Relaxed structures: K2TaSbO6

The amount of N in K2TaSbO6 was varied, by putting it in place of one O atom (next to 1 Sb and 1 Ta) in cells of 20 and 10 atoms. In each cell the atoms and the lattice relaxed.

K2TaSbO6 (P4/mmm), relaxed in optB88-vdW (VASP):
{"group": "P4/mmm", "cell": {"a": 4.016, "c": 7.997}, "sites": [["K", "2h", 0.5, 0.5, 0.2493], ["O", "2e", 0, 0.5, 0.5], ["O", "2f", 0, 0.5, 0], ["O", "2g", 0, 0, 0.2503], ["Sb", "1a", 0, 0, 0], ["Ta", "1b", 0, 0, 0.5]]}

N substituting for O (next to 1 Sb and 1 Ta) in K2TaSbO6 (P4/mmm), 8.33% N, spin-polarized, relaxed in r2SCAN (VASP):
20
Lattice="0 0 5.6505 5.6505 0 0 0 7.9943 0" pbc="T T T"
O 1.375 4.007 1.375
O 4.202 4.007 1.375
O 1.367 7.989 1.367
O 4.21 7.989 1.367
N 2.788 1.996 2.788
K 5.614 1.982 2.788
Ta 2.788 4.006 2.788
O 2.788 6.023 2.788
K 5.614 6.009 2.788
Sb 2.788 7.972 2.788
O 1.375 4.007 4.202
O 4.202 4.007 4.202
O 1.367 7.989 4.21
O 4.21 7.989 4.21
K 2.788 1.982 5.614
O 5.614 1.999 5.614
Ta 5.614 3.992 5.614
K 2.788 6.009 5.614
O 5.614 5.987 5.614
Sb 5.614 7.987 5.614

N substituting for O (next to 1 Sb and 1 Ta) in K2TaSbO6 (P4/mmm), 8.33% N, spin-polarized, relaxed in PBEsol (GPAW):
20
Lattice="0 0 5.6503 5.6503 0 0 0 7.9737 0" pbc="T T T"
O 1.375 3.997 1.375
O 4.202 3.997 1.375
O 1.365 7.972 1.365
O 4.211 7.972 1.365
N 2.788 1.99 2.788
K 5.613 1.98 2.788
Ta 2.788 3.981 2.788
O 2.788 6.008 2.788
K 5.613 5.989 2.788
Sb 2.788 7.955 2.788
O 1.375 3.997 4.202
O 4.202 3.997 4.202
O 1.365 7.972 4.211
O 4.211 7.972 4.211
K 2.788 1.98 5.614
O 5.613 1.997 5.614
Ta 5.613 3.982 5.614
K 2.788 5.989 5.614
O 5.613 5.968 5.614
Sb 5.613 7.967 5.614

N substituting for O (next to 1 Sb and 1 Ta) in K2TaSbO6 (P4/mmm), 8.33% N, spin-polarized, relaxed in optB88-vdW (VASP):
20
Lattice="0 0 5.6974 5.6974 0 0 0 8.0452 0" pbc="T T T"
O 1.377 -0.001 1.377
O 4.246 -0.001 1.377
O 1.386 4.032 1.386
O 4.237 4.032 1.386
N 2.812 2.014 2.812
K 5.66 1.998 2.812
Ta 2.812 4.018 2.812
K 5.66 6.042 2.812
O 2.812 6.054 2.812
Sb 2.812 8.026 2.812
O 1.377 -0.001 4.246
O 4.246 -0.001 4.246
O 1.386 4.032 4.237
O 4.237 4.032 4.237
K 2.811 1.998 5.66
O 5.66 2.022 5.66
Ta 5.66 4.017 5.66
K 2.811 6.042 5.66
O 5.66 6.015 5.66
Sb 5.66 8.038 5.66

N substituting for O (next to 1 Sb and 1 Ta) in K2TaSbO6 (P4/mmm), 16.7% N, spin-polarized, relaxed in r2SCAN (VASP):
10
Lattice="-2.8355 0 2.8355 -2.8355 0 -2.8355 0 -8.031 0" pbc="T T T"
O -1.455 -8.022 -1.455
O -1.455 -4.005 -1.455
K -2.872 -6.049 -0.037
N -0.037 -6.016 -0.037
Ta -0.037 -4.037 -0.037
K -2.872 -1.998 -0.037
O -0.037 -1.985 -0.037
Sb -0.037 -0.032 -0.037
O -1.455 -8.022 1.381
O -1.455 -4.005 1.381

N substituting for O (next to 1 Sb and 1 Ta) in K2TaSbO6 (P4/mmm), 16.7% N, spin-polarized, relaxed in PBEsol (GPAW):
10
Lattice="-2.8354 0 2.8354 -2.8354 0 -2.8354 0 -8.0026 0" pbc="T T T"
O -1.455 -7.991 -1.455
O -1.455 -3.991 -1.455
K -2.872 -6.024 -0.037
N -0.037 -5.997 -0.037
Ta -0.037 -4.028 -0.037
K -2.872 -1.995 -0.037
O -0.037 -1.979 -0.037
Sb -0.037 -0.027 -0.037
O -1.455 -7.991 1.381
O -1.455 -3.991 1.381

N substituting for O (next to 1 Sb and 1 Ta) in K2TaSbO6 (P4/mmm), 16.7% N, spin-polarized, relaxed in optB88-vdW (VASP):
10
Lattice="-2.8594 0 2.8593 -2.8593 0 -2.8594 0 -8.0754 0" pbc="T T T"
O -1.467 -8.062 -1.467
O -1.467 -4.027 -1.467
K -2.897 -6.079 -0.037
N -0.037 -6.044 -0.037
Ta -0.037 -4.065 -0.037
K -2.897 -2.013 -0.037
O -0.037 -2.006 -0.037
Sb -0.037 -0.029 -0.037
O -1.467 -8.062 1.392
O -1.467 -4.027 1.392
